Relaxed structures: MgTiPdIn

The amount of Co in MgTiPdIn was varied, by putting it in place of one Pd atom in cells of 32 and 16 atoms. In each cell the atoms and the lattice relaxed.

MgTiPdIn (P4mm), relaxed in optB88-vdW (VASP):
{"group": "P4mm", "cell": {"a": 3.109, "c": 7.578}, "sites": [["In", "1b", 0.5, 0.5, 0.3045], ["Mg", "1a", 0, 0, 0.0008], ["Pd", "1b", 0.5, 0.5, 0.782], ["Ti", "1a", 0, 0, 0.5703]]}

MgTiPdIn (P4mm), relaxed in BEEF-vdW (VASP):
{"group": "P4mm", "cell": {"a": 3.133, "c": 7.652}, "sites": [["In", "1b", 0.5, 0.5, 0.3052], ["Mg", "1a", 0, 0, 0.002], ["Pd", "1b", 0.5, 0.5, 0.7812], ["Ti", "1a", 0, 0, 0.5693]]}

MgTiPdIn (P4mm), relaxed in r2SCAN+rVV10 (our DFT code):
{"group": "P4mm", "cell": {"a": 3.082, "c": 7.546}, "sites": [["In", "1b", 0.5, 0.5, 0.3043], ["Mg", "1a", 0, 0, 0.0026], ["Pd", "1b", 0.5, 0.5, 0.7805], ["Ti", "1a", 0, 0, 0.5703]]}

MgTiPdIn (P4mm), relaxed in HSE06 (our DFT code):
{"group": "P4mm", "cell": {"a": 3.114, "c": 7.52}, "sites": [["In", "1b", 0.5, 0.5, 0.3084], ["Mg", "1a", 0, 0, 0.9995], ["Pd", "1b", 0.5, 0.5, 0.7782], ["Ti", "1a", 0, 0, 0.5716]]}

Co substituting for Pd in MgTiPdIn (P4mm), 12.5% Co, relaxed in r2SCAN (our DFT code):
{"group": "I4mm", "cell": {"a": 8.748, "c": 15.079}, "sites": [["Co", "2a", 0, 0, 0.6373], ["In", "2a", 0, 0, 0.3481], ["In", "2a", 0, 0, 0.8498], ["In", "4b", 0, 0.5, 0.3451], ["In", "8c", 0.2489, 0.2489, 0.3474], ["Mg", "8d", 0, 0.2436, 0.5019], ["Mg", "8d", 0, 0.2536, 0.997], ["Pd", "2a", 0, 0, 0.1054], ["Pd", "4b", 0, 0.5, 0.1099], ["Pd", "8c", 0.248, 0.248, 0.1084], ["Ti", "8d", 0, 0.2422, 0.7117], ["Ti", "8d", 0, 0.2466, 0.2133]]}

Co substituting for Pd in MgTiPdIn (P4mm), 12.5% Co, relaxed in PBEsol (our DFT code):
{"group": "I4mm", "cell": {"a": 8.683, "c": 15.041}, "sites": [["Co", "2a", 0, 0, 0.6363], ["In", "2a", 0, 0, 0.3479], ["In", "2a", 0, 0, 0.8486], ["In", "4b", 0, 0.5, 0.3446], ["In", "8c", 0.2491, 0.2491, 0.3468], ["Mg", "8d", 0, 0.2438, 0.5017], ["Mg", "8d", 0, 0.2531, 0.9969], ["Pd", "2a", 0, 0, 0.1071], ["Pd", "4b", 0, 0.5, 0.1106], ["Pd", "8c", 0.2477, 0.2477, 0.1093], ["Ti", "8d", 0, 0.2427, 0.7114], ["Ti", "8d", 0, 0.2471, 0.2136]]}

Co substituting for Pd in MgTiPdIn (P4mm), 12.5% Co, relaxed in BEEF-vdW (VASP):
{"group": "I4mm", "cell": {"a": 8.873, "c": 15.189}, "sites": [["Co", "2a", 0, 0, 0.6346], ["In", "2a", 0, 0, 0.3481], ["In", "2a", 0, 0, 0.8499], ["In", "4b", 0, 0.5, 0.3443], ["In", "8c", 0.2493, 0.2493, 0.3473], ["Mg", "8d", 0, 0.2434, 0.5018], ["Mg", "8d", 0, 0.2538, 0.9973], ["Pd", "2a", 0, 0, 0.1052], ["Pd", "4b", 0, 0.5, 0.1104], ["Pd", "8c", 0.2484, 0.2484, 0.1083], ["Ti", "8d", 0, 0.2415, 0.7117], ["Ti", "8d", 0, 0.2459, 0.214]]}

Co substituting for Pd in MgTiPdIn (P4mm), 12.5% Co, relaxed in r2SCAN+rVV10 (our DFT code):
{"group": "I4mm", "cell": {"a": 8.713, "c": 15.021}, "sites": [["Co", "2a", 0, 0, 0.6368], ["In", "2a", 0, 0, 0.3484], ["In", "2a", 0, 0, 0.85], ["In", "4b", 0, 0.5, 0.3456], ["In", "8c", 0.2489, 0.2489, 0.3477], ["Mg", "8d", 0, 0.2435, 0.5015], ["Mg", "8d", 0, 0.2535, 0.9967], ["Pd", "2a", 0, 0, 0.1053], ["Pd", "4b", 0, 0.5, 0.1096], ["Pd", "8c", 0.2479, 0.2479, 0.1082], ["Ti", "8d", 0, 0.2425, 0.7119], ["Ti", "8d", 0, 0.2468, 0.2136]]}

Co substituting for Pd in MgTiPdIn (P4mm), 12.5% Co, relaxed in HSE06 (our DFT code):
{"group": "I4mm", "cell": {"a": 8.732, "c": 15.152}, "sites": [["Co", "2a", 0, 0, 0.6382], ["In", "2a", 0, 0, 0.3479], ["In", "2a", 0, 0, 0.8495], ["In", "4b", 0, 0.5, 0.3427], ["In", "8c", 0.249, 0.249, 0.3465], ["Mg", "8d", 0, 0.2439, 0.5024], ["Mg", "8d", 0, 0.2542, 0.9978], ["Pd", "2a", 0, 0, 0.107], ["Pd", "4b", 0, 0.5, 0.111], ["Pd", "8c", 0.2485, 0.2485, 0.1076], ["Ti", "8d", 0, 0.2405, 0.712], ["Ti", "8d", 0, 0.2448, 0.2136]]}

Co substituting for Pd in MgTiPdIn (P4mm), 25% Co, relaxed in r2SCAN (our DFT code):
{"group": "I4mm", "cell": {"a": 6.178, "c": 15.028}, "sites": [["Co", "2a", 0, 0, 0.6178], ["In", "2a", 0, 0, 0.3977], ["In", "2a", 0, 0, 0.9089], ["In", "4b", 0, 0.5, 0.4024], ["Mg", "8c", 0.2442, 0.2442, 0.7501], ["Pd", "2a", 0, 0, 0.1445], ["Pd", "4b", 0, 0.5, 0.1418], ["Ti", "8c", 0.2386, 0.2386, 0.5394]]}

Co substituting for Pd in MgTiPdIn (P4mm), 25% Co, relaxed in PBEsol (our DFT code):
{"group": "I4mm", "cell": {"a": 6.142, "c": 14.937}, "sites": [["Co", "2a", 0, 0, 0.1183], ["In", "2a", 0, 0, 0.4093], ["In", "2a", 0, 0, 0.8986], ["In", "4b", 0, 0.5, 0.4029], ["Mg", "8c", 0.2443, 0.2443, 0.2503], ["Pd", "2a", 0, 0, 0.6428], ["Pd", "4b", 0, 0.5, 0.141], ["Ti", "8c", 0.2393, 0.2393, 0.0394]]}

Co substituting for Pd in MgTiPdIn (P4mm), 25% Co, relaxed in optB88-vdW (VASP):
{"group": "I4mm", "cell": {"a": 6.221, "c": 14.985}, "sites": [["Co", "2a", 0, 0, 0.6186], ["In", "2a", 0, 0, 0.3966], ["In", "2a", 0, 0, 0.9092], ["In", "4b", 0, 0.5, 0.4023], ["Mg", "8c", 0.2439, 0.2439, 0.7497], ["Pd", "2a", 0, 0, 0.1443], ["Pd", "4b", 0, 0.5, 0.1425], ["Ti", "8c", 0.2383, 0.2383, 0.5396]]}

Co substituting for Pd in MgTiPdIn (P4mm), 25% Co, relaxed in BEEF-vdW (VASP):
{"group": "I4mm", "cell": {"a": 6.284, "c": 15.04}, "sites": [["Co", "2a", 0, 0, 0.6213], ["In", "2a", 0, 0, 0.3967], ["In", "2a", 0, 0, 0.9118], ["In", "4b", 0, 0.5, 0.4022], ["Mg", "8c", 0.2444, 0.2444, 0.7499], ["Pd", "2a", 0, 0, 0.1412], ["Pd", "4b", 0, 0.5, 0.1422], ["Ti", "8c", 0.2365, 0.2365, 0.539]]}

Co substituting for Pd in MgTiPdIn (P4mm), 25% Co, relaxed in r2SCAN+rVV10 (our DFT code):
{"group": "I4mm", "cell": {"a": 6.153, "c": 14.97}, "sites": [["Co", "2a", 0, 0, 0.6179], ["In", "2a", 0, 0, 0.3975], ["In", "2a", 0, 0, 0.9081], ["In", "4b", 0, 0.5, 0.4021], ["Mg", "8c", 0.2439, 0.2439, 0.7505], ["Pd", "2a", 0, 0, 0.145], ["Pd", "4b", 0, 0.5, 0.1421], ["Ti", "8c", 0.2394, 0.2394, 0.5392]]}

Co substituting for Pd in MgTiPdIn (P4mm), 25% Co, relaxed in HSE06 (our DFT code):
{"group": "I4mm", "cell": {"a": 6.168, "c": 15.119}, "sites": [["Co", "2a", 0, 0, 0.6176], ["In", "2a", 0, 0, 0.3974], ["In", "2a", 0, 0, 0.9112], ["In", "4b", 0, 0.5, 0.403], ["Mg", "8c", 0.2445, 0.2445, 0.7495], ["Pd", "2a", 0, 0, 0.1448], ["Pd", "4b", 0, 0.5, 0.1412], ["Ti", "8c", 0.2354, 0.2354, 0.5395]]}
